Tetragonal K3Ta2NbSe9 from first principles

K3Ta2NbSe9 was derived from K3Ta2NbO9 (P4/mmm; itself made from KTaO3 by substitution) by replacing O by Se.

Structure relaxed by PBEsol in a DFT program. Relaxed separately: the machine-learned potential MACE-MPA-0 and r2SCAN+D3(BJ)-ATM.

Computing times, on virtual CPUs of a shared Intel Xeon (Granite Rapids) server
Method | k-points | One run
PBEsol | 7×7×2 | 2.2 min on 1 CPU
r2SCAN+D3(BJ)-ATM | 7×7×2 | 2 min on 1 CPU
HSE06 | 4×4×1 | 5.1 min on 2 CPUs
MACE-MPA-0 | n/a | under 1 s on 1 CPU
One run is the wall time to compute the 15-atom cell from scratch, at fixed geometry with those k-points, plus any analysis of its bands, orbitals and charges, which differs between methods.

A machine-learned potential finds that this structure, once disturbed, distorts and gains at least 69 meV per atom. The density of states is a broadened average over interpolated bands, and can be 20% or more from the value at the Fermi level itself.

The crystal is tetragonal (P4/mmm). Its primitive cell in fractional coordinates:
a, b, c = 5.048, 5.048, 15.15 Å; α, β, γ = 90°, 90°, 90°
Se 0.5 0 0.1661
Se 0 0.5 0.1661
Se 0 0 0
Se 0.5 0 0.8339
Se 0 0.5 0.8339
Se 0 0 0.6675
Se 0.5 0 0.5
Se 0 0.5 0.5
Se 0 0 0.3325
K 0.5 0.5 0
K 0.5 0.5 0.6664
K 0.5 0.5 0.3336
Nb 0 0 0.5
Ta 0 0 0.167
Ta 0 0 0.833

Method | Formation energy (eV/atom) | Volume per atom (Å³) | Density of states within 0.4 eV of E_F (states/eV per atom) | Highest phonon at Γ (cm⁻¹)
PBEsol | −0.763 | 25.74 | 0.41 | 243
MACE-MPA-0 | −0.787 | 26.92 | n/a | 188
r2SCAN+D3(BJ)-ATM | −0.932 | 26.04 | 0.37 | n/a

It has no band gap in PBEsol, and the states at the Fermi level are mainly Se p.

At 0 K, MACE-MPA-0 finds it unstable, with imaginary vibration at the zone centre (down to 67i cm⁻¹).